Computed properties of Ba3VMnO8 (R3m)

Ba3VMnO8 was derived from Sr3VMnO8 (R3m; itself made from Ba3Cr2O8 by substitution) by replacing Sr by Ba.

VASP relaxed the cell in PBEsol, with PBE PAW potentials (O, V_sv, Mn_pv, Ba_sv), a 520 eV cutoff, Gaussian smearing of 0.02 eV. That geometry also served for local-orbital LDA+U (SIESTA; U = 4.5 eV on Mn 3d, U = 3 eV on V 3d). A copy was also relaxed with the machine-learned potential SevenNet-0.

Computing times, on virtual CPUs of a shared server
Method | k-points | One run
PBEsol (VASP) | 6×6×6 | not given
LDA+U (SIESTA) | 6×6×6 | 3.2 min on 4 CPUs
SevenNet-0 | n/a | under 1 s on 1 CPU
One run is the wall time to compute the 13-atom cell from scratch, at fixed geometry with those k-points, plus any analysis of its bands, orbitals and charges, which differs between methods.

The formation energy's elemental references include antiferromagnetic fcc Mn. The spins were started parallel, and another order may lie lower.

The crystal is trigonal (R3m). Its primitive cell in extended XYZ format, in Å:
13
Lattice="-5.7223 0 0 2.8611 -4.9556 0 2.8611 1.6519 7.1205" pbc="T T T"
O 0 0 7.022
O 0 -3.304 0.112
O 1.461 -2.46 4.952
O -1.461 -2.46 4.952
O -2.861 -0.035 4.952
O 1.48 -0.855 2.168
O -1.48 -0.855 2.168
O 2.861 -3.247 2.168
V 2.861 -1.652 5.532
Mn -2.861 -1.652 1.579
Ba 0 0 4.4
Ba 0 -3.304 2.715
Ba 0 0 0.002

At 0 K, SevenNet-0 finds a vibration that is very soft or unstable.

Method | Band gap (eV) | Formation energy (eV/atom) | Spin moment per atom (μB) | Volume per atom (Å³)
PBEsol | 1.12 | −2.664 | 0.15 | 15.53
LDA+U | 1.75 | n/a | 0.15 | n/a
SevenNet-0 | n/a | n/a | n/a | 16.55

In PBEsol the valence edge is mainly Mn d and O p; the conduction edge is mainly Mn d and O p.